Relaxed structures: RhIr3O8

One point defect at a time was put into RhIr3O8: O vacancy (site 2 of 4); Ir vacancy (site 1 of 2); N interstitial. The perfect cell has 24 atoms. Its lattice was held, and the atoms relaxed.

A neutral O vacancy (site 2 of 4) in RhIr3O8 (P2/m), 24-atom cell, relaxed in PBE:
23
Lattice="-4.5325 3.1633 -0.011 4.5325 3.1633 0.011 -0.0219 -3.1633 -9.0574" pbc="T T T"
Rh -0.044 0.058 -9.026
Rh -0.044 3.105 -9.026
O -0.89 -1.582 -8.17
O -3.122 -0.014 -7.682
O 1.41 0.014 -7.671
Ir -2.223 1.582 -6.879
Ir 2.275 1.582 -6.805
O -1.365 0.014 -5.978
O -1.365 3.149 -5.978
O -3.662 1.582 -5.404
O 0.871 1.582 -5.393
Ir -0.013 0.001 -4.536
Ir -0.013 3.162 -4.536
O 3.629 1.582 -3.663
O -0.895 1.582 -3.646
O 1.374 -0.004 -3.124
O 1.374 3.168 -3.124
Ir -2.293 1.582 -2.233
Ir 2.226 1.582 -2.234
O 3.098 3.142 -1.361
O -1.435 3.184 -1.372
O 0.878 1.582 -0.876
O 0.842 4.745 -0.854

A neutral Ir vacancy (site 1 of 2) in RhIr3O8 (P2/m), 24-atom cell, relaxed in PBE:
23
Lattice="-4.5325 3.1633 -0.011 4.5325 3.1633 0.011 -0.0219 -3.1633 -9.0574" pbc="T T T"
Rh 0.024 0.055 -9.026
Rh 0.024 3.108 -9.026
O -0.886 1.582 -8.279
O -0.833 -1.582 -8.139
O -3.152 -0.144 -7.716
O 1.381 0.144 -7.705
Ir 2.257 1.582 -6.824
O -1.387 -0.154 -5.857
O -1.387 3.318 -5.857
O 0.796 1.582 -5.427
O -3.653 1.582 -5.286
Ir -0.053 -0.04 -4.558
Ir -0.053 3.204 -4.558
O -0.916 1.582 -3.691
O 3.673 1.582 -3.59
O 1.371 0.021 -3.129
O 1.371 3.142 -3.129
Ir -2.276 1.582 -2.284
Ir 2.235 1.582 -2.222
O -1.411 3.148 -1.42
O 3.122 3.178 -1.409
O 0.846 4.745 -0.95
O 0.897 1.582 -0.856

A neutral N interstitial in RhIr3O8 (P2/m), 24-atom cell, relaxed in PBE:
25
Lattice="-4.5325 3.1633 -0.011 4.5325 3.1633 0.011 -0.0219 -3.1633 -9.0574" pbc="T T T"
Rh 0.02 0.027 -8.905
Rh 0.02 3.169 -8.905
O -0.921 1.598 -8.057
O -0.852 -1.565 -8.025
O -3.105 0.015 -7.533
O 1.428 0.018 -7.522
Ir -2.241 1.598 -6.697
Ir 2.297 1.598 -6.694
O -1.388 0.009 -5.823
O -1.388 3.187 -5.823
O 0.872 1.598 -5.372
O -3.642 1.598 -5.347
Ir 0.052 0.022 -4.478
Ir 0.052 3.174 -4.478
O -0.896 1.598 -3.704
O 3.846 1.598 -3.481
O 1.584 -0.013 -3.229
O 1.584 3.21 -3.229
Ir 2.366 1.598 -2.257
Ir -2.234 1.598 -2.222
O 0.456 1.598 -1.912
O -1.406 3.175 -1.301
O 3.127 3.184 -1.29
O 0.92 4.762 -0.795
N 0.842 1.598 -0.685
